Relaxed structures: TiMo3S4Te4

One point defect at a time was put into TiMo3S4Te4: Te-on-S antisite (site 1 of 4); Mo vacancy (next to 3 S and 3 Te); Te vacancy (site 1 of 4). The perfect cell has 36 atoms. Its lattice was held, and the atoms relaxed.

TiMo3S4Te4 (P3m1), relaxed in PBE+D3(BJ) (VASP):
{"group": "P3m1", "cell": {"a": 3.342, "c": 25.729}, "sites": [["Mo", "1a", 0, 0, 0.3802], ["Mo", "1c", "2/3", "1/3", 0.1335], ["Mo", "1c", "2/3", "1/3", 0.6299], ["S", "1a", 0, 0, 0.1904], ["S", "1a", 0, 0, 0.5714], ["S", "1a", 0, 0, 0.6884], ["S", "1c", "2/3", "1/3", 0.8007], ["Te", "1a", 0, 0, 0.0592], ["Te", "1c", "2/3", "1/3", 0.3069], ["Te", "1c", "2/3", "1/3", 0.4535], ["Te", "1c", "2/3", "1/3", 0.9318], ["Ti", "1a", 0, 0, 0.8542]]}

A neutral Te-on-S antisite (site 1 of 4) in TiMo3S4Te4 (P3m1), 36-atom cell, relaxed in PBE+D3(BJ) (VASP):
{"group": "P31m", "cell": {"a": 5.789, "c": 25.729}, "sites": [["Mo", "1a", 0, 0, 0.6213], ["Mo", "2b", "1/3", "2/3", 0.6211], ["Mo", "3c", 0, 0.3333, 0.8656], ["Mo", "3c", 0, 0.3447, 0.3746], ["S", "1a", 0, 0, 0.4298], ["S", "1a", 0, 0, 0.8088], ["S", "2b", "1/3", "2/3", 0.3157], ["S", "2b", "1/3", "2/3", 0.4339], ["S", "2b", "1/3", "2/3", 0.8088], ["S", "3c", 0, 0.3338, 0.1962], ["Te", "1a", 0, 0, 0.3022], ["Te", "1a", 0, 0, 0.9398], ["Te", "2b", "1/3", "2/3", 0.9398], ["Te", "3c", 0, 0.3328, 0.5479], ["Te", "3c", 0, 0.3335, 0.6944], ["Te", "3c", 0, 0.334, 0.0653], ["Ti", "1a", 0, 0, 0.1417], ["Ti", "2b", "1/3", "2/3", 0.1429]]}

A neutral Mo vacancy (next to 3 S and 3 Te) in TiMo3S4Te4 (P3m1), 36-atom cell, relaxed in PBE+D3(BJ) (VASP):
{"group": "P31m", "cell": {"a": 5.789, "c": 25.729}, "sites": [["Mo", "1a", 0, 0, 0.3717], ["Mo", "2b", "1/3", "2/3", 0.3717], ["Mo", "2b", "1/3", "2/3", 0.8579], ["Mo", "3c", 0, 0.666, 0.621], ["S", "1a", 0, 0, 0.2008], ["S", "2b", "1/3", "2/3", 0.201], ["S", "3c", 0, 0.6564, 0.8067], ["S", "3c", 0, 0.6667, 0.3132], ["S", "3c", 0, 0.6667, 0.4302], ["Te", "1a", 0, 0, 0.069], ["Te", "1a", 0, 0, 0.5479], ["Te", "1a", 0, 0, 0.6943], ["Te", "2b", "1/3", "2/3", 0.0693], ["Te", "2b", "1/3", "2/3", 0.5477], ["Te", "2b", "1/3", "2/3", 0.6944], ["Te", "3c", 0, 0.6687, 0.9366], ["Ti", "3c", 0, 0.6665, 0.1475]]}

A neutral Te vacancy (site 1 of 4) in TiMo3S4Te4 (P3m1), 36-atom cell, relaxed in PBE+D3(BJ) (VASP):
{"group": "P31m", "cell": {"a": 5.789, "c": 25.729}, "sites": [["Mo", "1a", 0, 0, 0.3729], ["Mo", "1a", 0, 0, 0.8665], ["Mo", "2b", "1/3", "2/3", 0.3727], ["Mo", "2b", "1/3", "2/3", 0.8674], ["Mo", "3c", 0, 0.6667, 0.6213], ["S", "1a", 0, 0, 0.1459], ["S", "2b", "1/3", "2/3", 0.2061], ["S", "3c", 0, 0.6657, 0.8102], ["S", "3c", 0, 0.6665, 0.4313], ["S", "3c", 0, 0.6674, 0.3144], ["Te", "1a", 0, 0, 0.548], ["Te", "1a", 0, 0, 0.6945], ["Te", "2b", "1/3", "2/3", 0.066], ["Te", "2b", "1/3", "2/3", 0.5481], ["Te", "2b", "1/3", "2/3", 0.6945], ["Te", "3c", 0, 0.6689, 0.9412], ["Ti", "3c", 0, 0.5985, 0.1465]]}
